Relaxed structures: HfZrTaSe6

One point defect at a time was put into a sheet of HfZrTaSe6: Hf vacancy; Ta-on-Hf antisite. The perfect cell has 36 atoms. Its lattice was held, and the atoms relaxed.

A sheet of HfZrTaSe6, relaxed in r2SCAN (VASP):
36
Lattice="12.7663 0 0 -6.3831 11.0559 0 0 0 16.2461" pbc="T T F"
Se -1.056 1.901 6.534
Se 5.327 1.901 6.534
Se 2.073 3.663 6.534
Se 8.456 3.663 6.534
Se -1.017 5.492 6.534
Se 5.366 5.492 6.534
Se -4.248 7.429 6.534
Se 2.136 7.429 6.534
Se -1.118 9.191 6.534
Se 5.265 9.191 6.534
Se -4.209 11.02 6.534
Se 2.174 11.02 6.534
Zr 0 0 8.123
Zr 6.383 0 8.123
Hf 3.192 1.843 8.123
Hf 9.575 1.843 8.123
Ta 0 3.685 8.123
Ta 6.383 3.685 8.123
Zr -3.192 5.528 8.123
Zr 3.192 5.528 8.123
Hf 0 7.371 8.123
Hf 6.383 7.371 8.123
Ta -3.192 9.213 8.123
Ta 3.192 9.213 8.123
Se 1.056 1.901 9.712
Se 7.439 1.901 9.712
Se -2.073 3.663 9.712
Se 4.31 3.663 9.712
Se 1.017 5.492 9.712
Se 7.4 5.492 9.712
Se -2.136 7.429 9.712
Se 4.248 7.429 9.712
Se -5.265 9.191 9.712
Se 1.118 9.191 9.712
Se -2.174 11.02 9.712
Se 4.209 11.02 9.712

A sheet of HfZrTaSe6, relaxed in PBEsol (GPAW):
36
Lattice="12.5214 0 0 -6.2607 10.8439 0 0 0 16.2461" pbc="T T F"
Se -1.031 1.857 6.509
Se 5.23 1.857 6.509
Se 2.037 3.601 6.509
Se 8.298 3.601 6.509
Se -1.007 5.386 6.509
Se 5.254 5.386 6.509
Se -4.161 7.279 6.509
Se 2.1 7.279 6.509
Se -1.093 9.023 6.509
Se 5.168 9.023 6.509
Se -4.137 10.808 6.509
Se 2.124 10.808 6.509
Zr 0 0 8.123
Zr 6.261 0 8.123
Hf 3.13 1.807 8.123
Hf 9.391 1.807 8.123
Ta 0 3.615 8.123
Ta 6.261 3.615 8.123
Zr -3.13 5.422 8.123
Zr 3.13 5.422 8.123
Hf 0 7.229 8.123
Hf 6.261 7.229 8.123
Ta -3.13 9.037 8.123
Ta 3.13 9.037 8.123
Se 1.031 1.857 9.737
Se 7.291 1.857 9.737
Se -2.037 3.601 9.737
Se 4.223 3.601 9.737
Se 1.007 5.386 9.737
Se 7.267 5.386 9.737
Se -2.1 7.279 9.737
Se 4.161 7.279 9.737
Se -5.168 9.023 9.737
Se 1.093 9.023 9.737
Se -2.124 10.808 9.737
Se 4.137 10.808 9.737

A sheet of HfZrTaSe6, relaxed in LDA (SIESTA):
36
Lattice="12.5173 0 0 -6.2586 10.8403 0 0 0 16.2461" pbc="T T F"
Se -1.037 1.857 6.517
Se 5.222 1.857 6.517
Se 2.039 3.594 6.517
Se 8.298 3.594 6.517
Se -1.003 5.389 6.517
Se 5.256 5.389 6.517
Se -4.166 7.277 6.517
Se 2.093 7.277 6.517
Se -1.09 9.014 6.517
Se 5.169 9.014 6.517
Se -4.132 10.809 6.517
Se 2.127 10.809 6.517
Zr 0 0 8.123
Zr 6.259 0 8.123
Hf 3.129 1.807 8.123
Hf 9.388 1.807 8.123
Ta 0 3.613 8.123
Ta 6.259 3.613 8.123
Zr -3.129 5.42 8.123
Zr 3.129 5.42 8.123
Hf 0 7.227 8.123
Hf 6.259 7.227 8.123
Ta -3.129 9.034 8.123
Ta 3.129 9.034 8.123
Se 1.037 1.857 9.729
Se 7.295 1.857 9.729
Se -2.039 3.594 9.729
Se 4.219 3.594 9.729
Se 1.003 5.389 9.729
Se 7.261 5.389 9.729
Se -2.093 7.277 9.729
Se 4.166 7.277 9.729
Se -5.169 9.014 9.729
Se 1.09 9.014 9.729
Se -2.127 10.809 9.729
Se 4.132 10.809 9.729

A neutral Hf vacancy in a sheet of HfZrTaSe6, 36-atom cell, relaxed in r2SCAN (VASP):
35
Lattice="12.7663 0 0 -6.3831 11.0559 0 0 0 16.2461" pbc="T T F"
Se -1.039 1.908 6.542
Se 5.364 5.474 6.542
Se -1.133 9.202 6.542
Se 5.386 1.921 6.555
Se 2.027 3.704 6.555
Se 8.491 3.653 6.554
Se -1.026 5.527 6.554
Se -4.273 7.404 6.554
Se 2.157 7.428 6.568
Se 5.255 9.21 6.568
Se -4.221 10.959 6.555
Se 2.163 11.002 6.568
Zr 0.057 0.033 8.123
Zr 6.326 0.033 8.123
Hf 9.575 1.905 8.123
Ta 0.167 3.589 8.123
Ta 6.216 3.589 8.123
Zr -3.192 5.528 8.123
Zr 3.192 5.462 8.123
Hf -0.054 7.339 8.123
Hf 6.437 7.339 8.123
Ta 3.192 9.213 8.123
Ta -3.192 9.406 8.123
Se 0.997 1.921 9.691
Se 7.422 1.908 9.704
Se -2.108 3.653 9.693
Se 4.357 3.704 9.691
Se 1.019 5.474 9.704
Se 7.409 5.527 9.693
Se -2.11 7.404 9.693
Se 4.227 7.428 9.679
Se -5.25 9.202 9.704
Se 1.128 9.21 9.679
Se -2.162 10.959 9.691
Se 4.22 11.002 9.679

A neutral Hf vacancy in a sheet of HfZrTaSe6, 36-atom cell, relaxed in PBEsol (GPAW):
35
Lattice="12.5214 0 0 -6.2607 10.8439 0 0 0 16.2461" pbc="T T F"
Se -1.019 1.863 6.517
Se 5.251 1.882 6.547
Se 2.005 3.606 6.547
Se 8.33 3.586 6.524
Se -1.01 5.421 6.524
Se 5.253 5.373 6.517
Se -4.19 7.258 6.524
Se 2.126 7.273 6.537
Se -1.104 9.03 6.517
Se 5.16 9.049 6.537
Se -4.126 10.778 6.547
Se 2.105 10.788 6.537
Zr 0.05 0.029 8.123
Zr 6.211 0.029 8.123
Hf 9.391 1.858 8.123
Ta 0.148 3.529 8.123
Ta 6.113 3.529 8.123
Zr -3.13 5.422 8.123
Zr 3.13 5.365 8.123
Hf -0.044 7.204 8.123
Hf 6.305 7.204 8.123
Ta 3.13 9.037 8.123
Ta -3.13 9.208 8.123
Se 1.01 1.882 9.7
Se 7.28 1.863 9.729
Se -2.07 3.586 9.722
Se 4.255 3.606 9.7
Se 1.007 5.373 9.729
Se 7.271 5.421 9.722
Se -2.071 7.258 9.722
Se 4.135 7.273 9.709
Se -5.157 9.03 9.729
Se 1.101 9.049 9.709
Se -2.135 10.778 9.7
Se 4.156 10.788 9.709

A neutral Hf vacancy in a sheet of HfZrTaSe6, 36-atom cell, relaxed in LDA (SIESTA):
35
Lattice="12.5173 0 0 -6.2586 10.8403 0 0 0 16.2461" pbc="T T F"
Se -1.026 1.863 6.527
Se 8.328 3.58 6.534
Se -1.006 5.423 6.534
Se 5.255 5.377 6.527
Se 2.118 7.272 6.547
Se 8.324 7.258 6.534
Se -1.1 9.021 6.527
Se 5.161 9.038 6.547
Se 2.109 10.791 6.547
Se 5.232 1.88 6.56
Se 2.014 3.591 6.56
Se -4.118 10.789 6.56
Zr 0.047 0.027 8.123
Zr 6.212 0.027 8.123
Hf 9.388 1.865 8.123
Ta 0.16 3.521 8.123
Ta 6.099 3.521 8.123
Zr -3.129 5.42 8.123
Zr 3.129 5.366 8.123
Hf -0.05 7.198 8.123
Hf 6.309 7.198 8.123
Ta 3.129 9.034 8.123
Ta -3.129 9.218 8.123
Se 1.026 1.88 9.686
Se 7.284 1.863 9.719
Se 4.244 3.591 9.686
Se 10.447 3.58 9.712
Se 1.003 5.377 9.719
Se 7.265 5.423 9.712
Se -2.065 7.258 9.712
Se 4.141 7.272 9.699
Se -5.158 9.021 9.719
Se 1.098 9.038 9.699
Se -2.141 10.789 9.686
Se 4.149 10.791 9.699

A neutral Ta-on-Hf antisite in a sheet of HfZrTaSe6, 36-atom cell, relaxed in r2SCAN (VASP):
36
Lattice="12.7663 0 0 -6.3831 11.0559 0 0 0 16.2461" pbc="T T F"
Se 2.192 0.02 6.498
Se -1.033 1.903 6.538
Se 5.27 1.889 6.498
Se 2.113 3.619 6.498
Se 5.356 5.471 6.538
Se -1.131 9.21 6.538
Se 8.437 3.653 6.561
Se -0.999 5.48 6.561
Se 2.141 7.421 6.552
Se -4.246 7.451 6.561
Se 5.269 9.2 6.552
Se 2.165 11.019 6.552
Zr 0.055 0.032 8.123
Zr 6.328 0.032 8.123
Ta 3.192 1.843 8.123
Hf 9.575 1.857 8.123
Ta 0.121 3.616 8.123
Ta 6.262 3.616 8.123
Zr -3.192 5.528 8.123
Zr 3.192 5.464 8.123
Hf -0.012 7.363 8.123
Hf 6.396 7.363 8.123
Ta 3.192 9.213 8.123
Ta -3.192 9.353 8.123
Se 4.191 0.02 9.748
Se 1.113 1.889 9.748
Se 7.416 1.903 9.708
Se 4.271 3.619 9.748
Se -2.054 3.653 9.685
Se 1.027 5.471 9.708
Se 7.382 5.48 9.685
Se 4.242 7.421 9.695
Se -2.137 7.451 9.685
Se -5.252 9.21 9.708
Se 1.114 9.2 9.695
Se 4.219 11.019 9.695

A neutral Ta-on-Hf antisite in a sheet of HfZrTaSe6, 36-atom cell, relaxed in PBEsol (GPAW):
36
Lattice="12.5214 0 0 -6.2607 10.8439 0 0 0 16.2461" pbc="T T F"
Se 2.145 0.021 6.491
Se 5.17 1.847 6.491
Se -1.015 1.859 6.511
Se 2.076 3.554 6.491
Se 8.279 3.594 6.528
Se -0.991 5.373 6.528
Se 5.248 5.372 6.511
Se -4.157 7.299 6.528
Se 2.104 7.27 6.521
Se -1.102 9.035 6.511
Se 5.173 9.031 6.521
Se 2.114 10.808 6.521
Zr 0.043 0.025 8.123
Zr 6.217 0.025 8.123
Ta 3.13 1.807 8.123
Hf 9.391 1.811 8.123
Ta 0.081 3.568 8.123
Ta 6.18 3.568 8.123
Zr -3.13 5.422 8.123
Zr 3.13 5.372 8.123
Hf -0.003 7.227 8.123
Hf 6.264 7.227 8.123
Ta 3.13 9.037 8.123
Ta -3.13 9.13 8.123
Se 7.276 1.859 9.735
Se -2.018 3.594 9.718
Se 1.013 5.372 9.735
Se 7.252 5.373 9.718
Se -2.103 7.299 9.718
Se 4.156 7.27 9.725
Se -5.159 9.035 9.735
Se 1.088 9.031 9.725
Se 4.147 10.808 9.725
Se 4.116 0.021 9.755
Se 1.091 1.847 9.755
Se 4.185 3.554 9.755

A neutral Ta-on-Hf antisite in a sheet of HfZrTaSe6, 36-atom cell, relaxed in LDA (SIESTA):
36
Lattice="12.5173 0 0 -6.2586 10.8403 0 0 0 16.2461" pbc="T T F"
Se 2.143 0.02 6.483
Se 5.169 1.846 6.483
Se -1.02 1.859 6.52
Se 2.075 3.554 6.483
Se 8.279 3.585 6.54
Se -0.986 5.377 6.54
Se 5.249 5.374 6.52
Se -4.164 7.298 6.54
Se 2.099 7.268 6.532
Se -1.1 9.028 6.52
Se 5.173 9.024 6.532
Se 2.116 10.808 6.532
Zr 0.049 0.028 8.123
Zr 6.21 0.028 8.123
Ta 3.129 1.807 8.123
Hf 9.388 1.814 8.123
Ta 0.1 3.556 8.123
Ta 6.159 3.556 8.123
Zr -3.129 5.42 8.123
Zr 3.129 5.364 8.123
Hf -0.007 7.223 8.123
Hf 6.265 7.223 8.123
Ta 3.129 9.034 8.123
Ta -3.129 9.149 8.123
Se 7.278 1.859 9.726
Se -2.02 3.585 9.706
Se 1.009 5.374 9.726
Se 7.244 5.377 9.706
Se -2.095 7.298 9.706
Se 4.159 7.268 9.715
Se -5.159 9.028 9.726
Se 1.086 9.024 9.715
Se 4.143 10.808 9.715
Se 4.115 0.02 9.763
Se 1.089 1.846 9.763
Se 4.183 3.554 9.763
